Crystal record: Y2Mo2O8BrCl (Cm)

Y2Mo2O8BrCl was modelled from YMoO4Cl (C2/m) by replacing 50% of the Cl by Br in an ordered pattern.

The geometry is from r2SCAN (VASP, 520 eV cutoff) under symmetry constraints. Single-point runs followed with the hybrid HSE06 (Quantum ESPRESSO). Values from PBEsol (Quantum ESPRESSO) follow a separate relaxation.

Computing times, on virtual CPUs of a shared Intel Xeon server
Method | k-points | One run
r2SCAN (VASP) | 4×4×4 | not given
r2SCAN (GPAW) | 4×4×4 | not given
PBEsol (Quantum ESPRESSO) | 4×4×4 | 3.2 min on 8 CPUs
rSCAN (Quantum ESPRESSO) | 4×4×4 | 6 min on 16 CPUs
HSE06 (Quantum ESPRESSO) | 2×2×2 | 6.9 min on 16 CPUs
One run is the wall time to compute the 14-atom cell from scratch, at fixed geometry with those k-points, plus any analysis of its bands, orbitals and charges, which differs between methods.

The formation energy's elemental references include the Br2 molecule.

The crystal is monoclinic (Cm). Its primitive cell in POSCAR format:
Y2Mo2O8BrCl
1.0
5.1757 -3.612 0.019
5.1757 3.612 0.019
-2.0514 0 6.5466
O Br Cl Y Mo
8 1 1 2 2
Direct
0.4933 0.113 0.8516
0.5097 0.8893 0.1567
0.5412 0.5412 0.8043
0.6991 0.6991 0.5344
0.4586 0.4586 0.2006
0.2967 0.2967 0.4706
0.8893 0.5097 0.1567
0.113 0.4933 0.8516
0.0101 0.0101 0.7391
0.9897 0.9897 0.2242
0.2261 0.2261 0.1174
0.7736 0.7736 0.8874
0.6358 0.6358 0.2692
0.3639 0.3639 0.7361

Method | Band gap (eV) | Formation energy (eV/atom) | Volume per atom (Å³) | Harmonic-mean electron mass (m_e)
r2SCAN | 2.45 | −2.744 | 17.50 | 1.507
HSE06 | 3.18 | n/a | n/a | n/a
PBEsol | 2.09 | −2.547 | 17.20 | 1.469

In r2SCAN the gap is indirect; the valence edge is mainly Br p and Cl p; the conduction edge is mainly Mo d.

At 0 K, the machine-learned potential PET-OMat-S finds no imaginary vibration at the zone centre.